Relaxed structures: ScRh3C

One point defect at a time was put into ScRh3C: Rh-on-Sc antisite; O interstitial; B interstitial. The perfect cell has 35 atoms. Its lattice was held, and the atoms relaxed.

A neutral Rh-on-Sc antisite in ScRh3C (Pm-3m), 35-atom cell, spin-polarized, relaxed in r2SCAN:
{"group": "R-3", "cell": {"a": 15.226, "c": 7.048}, "sites": [["C", "3b", 0, 0, 0.5], ["C", "18f", 0.047, 0.8114, 0.1657], ["Rh", "3a", 0, 0, 0], ["Rh", "9e", 0, 0.5, 0], ["Rh", "18f", 0.0242, 0.404, 0.3313], ["Rh", "18f", 0.0243, 0.9029, 0.3399], ["Rh", "18f", 0.0735, 0.2203, 0.9997], ["Sc", "18f", 0.0477, 0.8099, 0.6671]]}

A neutral Rh-on-Sc antisite in ScRh3C (Pm-3m), 35-atom cell, spin-polarized, relaxed in PBEsol:
{"group": "R-3", "cell": {"a": 15.137, "c": 7.007}, "sites": [["C", "3b", 0, 0, 0.5], ["C", "18f", 0.0472, 0.8108, 0.1662], ["Rh", "3a", 0, 0, 0], ["Rh", "9e", 0, 0.5, 0], ["Rh", "18f", 0.024, 0.4043, 0.3321], ["Rh", "18f", 0.024, 0.9038, 0.3369], ["Rh", "18f", 0.0725, 0.2175, 0.9999], ["Sc", "18f", 0.0477, 0.81, 0.6672]]}

A neutral Rh-on-Sc antisite in ScRh3C (Pm-3m), 35-atom cell, spin-polarized, relaxed in r2SCAN+D3(BJ)-ATM:
{"group": "R-3", "cell": {"a": 15.194, "c": 7.033}, "sites": [["C", "3b", 0, 0, 0.5], ["C", "18f", 0.047, 0.8114, 0.1657], ["Rh", "3a", 0, 0, 0], ["Rh", "9e", 0, 0.5, 0], ["Rh", "18f", 0.0242, 0.404, 0.3312], ["Rh", "18f", 0.0243, 0.903, 0.3398], ["Rh", "18f", 0.0735, 0.2202, 0.9997], ["Sc", "18f", 0.0477, 0.8099, 0.6672]]}

A neutral O interstitial in ScRh3C (Pm-3m), 35-atom cell, relaxed in r2SCAN:
36
Lattice="4.0694 -4.0694 -4.0694 -4.0694 0 -8.1389 0 8.1389 -4.0694" pbc="T T T"
Rh -0.036 2.097 -14.198
Sc 0 0 -12.208
Rh -2.069 2.099 -12.168
Sc -0.027 4.054 -12.208
Rh -2.035 6.104 -12.208
Rh 0.036 -2.097 -10.219
Rh -2 -0.02 -10.191
C -2.035 2.035 -10.174
Rh 0.018 2.075 -10.223
Rh -2.069 4.089 -10.156
Rh 2.035 4.069 -10.174
C -2.042 6.138 -10.165
Rh 0.021 6.07 -10.167
C 2.034 1.979 -10.067
Rh 2.061 -2.333 -8.175
Sc 0.049 -0.016 -8.163
Rh -2 1.971 -8.179
Sc 0.002 4.115 -8.184
Rh -2.046 6.188 -8.173
Sc -4.042 0.015 -8.139
O 2.035 0 -8.139
Rh 2.008 2.333 -8.103
Rh -2.007 4.088 -6.443
C 2.035 -1.979 -6.211
Rh -2 -0.02 -6.181
C 2.027 1.923 -6.15
Rh 0 2.035 -6.104
C -2.027 2.146 -6.058
Rh -0.021 6.139 -6.111
C 2.042 6.071 -6.112
Rh 2 4.09 -6.027
Rh 2.007 -0.019 -5.765
Rh 2.046 -2.119 -4.035
Sc -0.002 -0.046 -4.024
Sc -0.049 4.085 -4.046
Rh -0.018 1.994 -1.985

A neutral O interstitial in ScRh3C (Pm-3m), 35-atom cell, relaxed in PBEsol:
36
Lattice="4.0456 -4.0456 -4.0456 -4.0456 0 -8.0911 0 8.0911 -4.0456" pbc="T T T"
Rh -0.028 2.079 -14.117
Sc 0 0 -12.137
Rh -2.052 2.084 -12.101
Sc -0.029 4.032 -12.136
Rh -2.023 6.068 -12.137
Rh 0.028 -2.079 -10.157
Rh 0.014 2.061 -10.159
Rh -1.993 -0.018 -10.137
C -2.023 2.023 -10.114
Rh 2.023 4.046 -10.114
Rh -2.053 4.064 -10.091
Rh 0.015 6.038 -10.108
C -2.029 6.098 -10.107
C 2.022 1.966 -10.02
Rh 2.037 -2.314 -8.119
Sc -4.017 0.014 -8.092
Sc 0.045 -0.014 -8.115
O 2.023 0 -8.091
Rh -1.994 1.961 -8.127
Rh 2.009 2.314 -8.063
Sc 0.002 4.085 -8.133
Rh -2.032 6.151 -8.117
Rh -1.996 4.06 -6.397
C 2.024 -1.966 -6.162
Rh -1.992 -0.014 -6.138
C 2.016 1.924 -6.117
Rh 0 2.023 -6.068
C 2.029 6.039 -6.076
Rh -0.015 6.099 -6.074
C -2.016 2.121 -6.019
Rh 1.992 4.059 -5.999
Rh 1.996 -0.014 -5.739
Rh 2.032 -2.105 -4.02
Sc -0.002 -0.04 -4.003
Sc -0.045 4.059 -4.021
Rh -0.014 1.984 -1.978

A neutral O interstitial in ScRh3C (Pm-3m), 35-atom cell, relaxed in r2SCAN+D3(BJ)-ATM:
36
Lattice="4.0607 -4.0607 -4.0607 -4.0607 0 -8.1215 0 8.1215 -4.0607" pbc="T T T"
Rh -0.035 2.093 -14.167
Sc 0 0 -12.182
Sc -0.027 4.047 -12.182
Rh -2.03 6.091 -12.182
Rh -2.065 2.095 -12.143
Rh 0.035 -2.093 -10.198
Rh -1.996 -0.019 -10.17
C -2.03 2.03 -10.152
Rh 0.017 2.069 -10.201
Rh 2.03 4.061 -10.152
Rh -2.064 4.08 -10.134
C -2.037 6.124 -10.144
Rh 0.02 6.057 -10.146
C 2.03 1.975 -10.047
Rh 2.057 -2.328 -8.156
Rh -1.996 1.966 -8.16
Sc 0.001 4.106 -8.167
Rh -2.041 6.175 -8.155
Sc -4.034 0.014 -8.122
Sc 0.046 -0.017 -8.146
O 2.03 0 -8.121
Rh 2.003 2.328 -8.087
Rh -2.003 4.08 -6.428
C 2.031 -1.975 -6.196
Rh -1.995 -0.018 -6.168
C 2.023 1.92 -6.138
Rh 0 2.03 -6.091
Rh -0.02 6.125 -6.097
C 2.037 6.058 -6.099
C -2.023 2.141 -6.044
Rh 1.995 4.079 -6.014
Rh 2.003 -0.019 -5.754
Rh 2.041 -2.114 -4.027
Sc -0.001 -0.045 -4.016
Sc -0.046 4.077 -4.036
Rh -0.017 1.991 -1.981

A neutral B interstitial in ScRh3C (Pm-3m), 35-atom cell, relaxed in r2SCAN:
{"group": "R3", "cell": {"a": 15.226, "c": 7.048}, "sites": [["B", "3a", 0, 0, 0.361], ["C", "3a", 0, 0, 0.1397], ["C", "9b", 0.049, 0.8088, 0.0244], ["C", "9b", 0.1427, 0.428, 0.3649], ["Rh", "9b", 0.0249, 0.404, 0.1901], ["Rh", "9b", 0.027, 0.8907, 0.2107], ["Rh", "9b", 0.0666, 0.7126, 0.8637], ["Rh", "9b", 0.0724, 0.2184, 0.8627], ["Rh", "9b", 0.1216, 0.0235, 0.5282], ["Rh", "9b", 0.168, 0.8294, 0.1945], ["Rh", "9b", 0.1903, 0.7403, 0.5334], ["Sc", "3a", 0, 0, 0.8421], ["Sc", "9b", 0.0485, 0.8104, 0.5374], ["Sc", "9b", 0.1423, 0.4285, 0.8615]]}

A neutral B interstitial in ScRh3C (Pm-3m), 35-atom cell, relaxed in PBEsol:
{"group": "R3", "cell": {"a": 15.137, "c": 7.007}, "sites": [["B", "3a", 0, 0, 0.3617], ["C", "3a", 0, 0, 0.1386], ["C", "9b", 0.049, 0.8086, 0.025], ["C", "9b", 0.1426, 0.4281, 0.3652], ["Rh", "9b", 0.0248, 0.4041, 0.1908], ["Rh", "9b", 0.0271, 0.8911, 0.211], ["Rh", "9b", 0.067, 0.7127, 0.8631], ["Rh", "9b", 0.0724, 0.2181, 0.8628], ["Rh", "9b", 0.122, 0.0236, 0.5283], ["Rh", "9b", 0.168, 0.8297, 0.1943], ["Rh", "9b", 0.1902, 0.7398, 0.5328], ["Sc", "3a", 0, 0, 0.8414], ["Sc", "9b", 0.0486, 0.8103, 0.5373], ["Sc", "9b", 0.1425, 0.4287, 0.8611]]}

A neutral B interstitial in ScRh3C (Pm-3m), 35-atom cell, relaxed in r2SCAN+D3(BJ)-ATM:
{"group": "R3", "cell": {"a": 15.194, "c": 7.033}, "sites": [["B", "3a", 0, 0, 0.3607], ["C", "3a", 0, 0, 0.1391], ["C", "9b", 0.049, 0.8088, 0.0245], ["C", "9b", 0.1427, 0.4281, 0.3649], ["Rh", "9b", 0.0249, 0.404, 0.1902], ["Rh", "9b", 0.0271, 0.8908, 0.211], ["Rh", "9b", 0.0666, 0.7126, 0.8637], ["Rh", "9b", 0.0724, 0.2184, 0.8627], ["Rh", "9b", 0.1216, 0.0234, 0.5281], ["Rh", "9b", 0.1679, 0.8293, 0.1945], ["Rh", "9b", 0.1904, 0.7402, 0.5336], ["Sc", "3a", 0, 0, 0.8415], ["Sc", "9b", 0.0485, 0.8104, 0.5375], ["Sc", "9b", 0.1423, 0.4286, 0.8614]]}
